Relaxed structures: Sc2Hf5ZrN8

Hydrostatic pressure was applied to Sc2Hf5ZrN8. The atoms and the lattice relaxed at each pressure.

Sc2Hf5ZrN8 (I4/mmm), at 2 GPa, relaxed in r2SCAN (VASP):
{"group": "I4/mmm", "cell": {"a": 6.372, "c": 9.009}, "sites": [["Hf", "2b", 0, 0, 0.5], ["Hf", "8f", 0.25, 0.25, 0.25], ["N", "4d", 0, 0.5, 0.25], ["N", "4e", 0, 0, 0.2543], ["N", "8h", 0.2463, 0.2463, 0.5], ["Sc", "4c", 0, 0.5, 0], ["Zr", "2a", 0, 0, 0]]}

Sc2Hf5ZrN8 (I4/mmm), at 2 GPa, relaxed in PBEsol (VASP):
{"group": "I4/mmm", "cell": {"a": 6.335, "c": 8.958}, "sites": [["Hf", "2b", 0, 0, 0.5], ["Hf", "8f", 0.25, 0.25, 0.25], ["N", "4d", 0, 0.5, 0.25], ["N", "4e", 0, 0, 0.2534], ["N", "8h", 0.247, 0.247, 0.5], ["Sc", "4c", 0, 0.5, 0], ["Zr", "2a", 0, 0, 0]]}

Sc2Hf5ZrN8 (I4/mmm), at 4 GPa, relaxed in r2SCAN (VASP):
{"group": "I4/mmm", "cell": {"a": 6.356, "c": 8.988}, "sites": [["Hf", "2b", 0, 0, 0.5], ["Hf", "8f", 0.25, 0.25, 0.25], ["N", "4d", 0, 0.5, 0.25], ["N", "4e", 0, 0, 0.2543], ["N", "8h", 0.2463, 0.2463, 0.5], ["Sc", "4c", 0, 0.5, 0], ["Zr", "2a", 0, 0, 0]]}

Sc2Hf5ZrN8 (I4/mmm), at 4 GPa, relaxed in PBEsol (VASP):
{"group": "I4/mmm", "cell": {"a": 6.32, "c": 8.937}, "sites": [["Hf", "2b", 0, 0, 0.5], ["Hf", "8f", 0.25, 0.25, 0.25], ["N", "4d", 0, 0.5, 0.25], ["N", "4e", 0, 0, 0.2534], ["N", "8h", 0.247, 0.247, 0.5], ["Sc", "4c", 0, 0.5, 0], ["Zr", "2a", 0, 0, 0]]}

Sc2Hf5ZrN8 (I4/mmm), at 6 GPa, relaxed in r2SCAN (VASP):
{"group": "I4/mmm", "cell": {"a": 6.342, "c": 8.968}, "sites": [["Hf", "2b", 0, 0, 0.5], ["Hf", "8f", 0.25, 0.25, 0.25], ["N", "4d", 0, 0.5, 0.25], ["N", "4e", 0, 0, 0.2542], ["N", "8h", 0.2464, 0.2464, 0.5], ["Sc", "4c", 0, 0.5, 0], ["Zr", "2a", 0, 0, 0]]}

Sc2Hf5ZrN8 (I4/mmm), at 6 GPa, relaxed in PBEsol (VASP):
{"group": "I4/mmm", "cell": {"a": 6.306, "c": 8.917}, "sites": [["Hf", "2b", 0, 0, 0.5], ["Hf", "8f", 0.25, 0.25, 0.25], ["N", "4d", 0, 0.5, 0.25], ["N", "4e", 0, 0, 0.2533], ["N", "8h", 0.2471, 0.2471, 0.5], ["Sc", "4c", 0, 0.5, 0], ["Zr", "2a", 0, 0, 0]]}
